TiTa6Nb2 (P-3m1)

The starting structure is a calculated one from the Alexandria database (agm005661250).

r2SCAN: meta-GGA DFT (our DFT code), gave the structure
HSE06: hybrid DFT (our DFT code), at the r2SCAN geometry
PBEsol: plane-wave DFT (our DFT code), relaxed for itself
MACE-MPA-0: machine-learned potential, relaxed for itself

Computing times, on virtual CPUs of a shared AMD EPYC server
Method | k-points | One run
r2SCAN (our DFT code) | 8×8×4 | 50 s on 1 CPU
r2SCAN (VASP) | 8×8×4 | not given
PBEsol (our DFT code) | 8×8×4 | 31 s on 1 CPU
r2SCAN+D3(BJ) (our DFT code) | 8×8×4 | 30 s on 1 CPU
mBEEF (VASP) | 8×8×4 | not given
HSE06 (our DFT code) | 8×8×4 | 49 s on 6 CPUs
HSEsol (our DFT code) | 8×8×4 | 45 s on 6 CPUs
MACE-MPA-0 | n/a | under 1 s on 1 CPU
One run is the wall time to compute the 9-atom cell from scratch, at fixed geometry with those k-points, plus any analysis of its bands, orbitals and charges, which differs between methods.

HSE06 tends to make a metal's bands too wide and its moments too large, so a GGA is often nearer to measurement. The density of states is a broadened average over interpolated bands, and can be 20% or more from the value at the Fermi level itself.

Property | r2SCAN | HSE06 | PBEsol | MACE-MPA-0
Formation energy (eV/atom) | 0.021 | n/a | 0.015 | 0.020
Volume per atom (Å³) | 17.91 | n/a | 17.46 | 18.14
Bulk modulus (GPa) | n/a | n/a | 192 | 172
Density of states at E_F (states/eV per atom) | 1.35 | 1.10 | 1.39 | n/a
Highest phonon at Γ (cm⁻¹) | n/a | n/a | 200 | 183

It has no band gap in r2SCAN. It has none in HSE06 or HSEsol either.

At 0 K, PBEsol finds no imaginary vibration at the zone centre. In r2SCAN it is unstable against its elements.

data_TiTa6Nb2
_symmetry_space_group_name_H-M 'P-3m1'
_symmetry_Int_Tables_number 164
_cell_length_a 4.646
_cell_length_b 4.646
_cell_length_c 8.623
_cell_angle_alpha 90
_cell_angle_beta 90
_cell_angle_gamma 120
loop_
_atom_site_label
_atom_site_fract_x
_atom_site_fract_y
_atom_site_fract_z
Ti1 0 0 0
Nb1 0.6667 0.3333 0.4491
Ta1 0 0 0.3299
Ta2 0.6667 0.3333 0.1175
Ta3 0.3333 0.6667 0.2142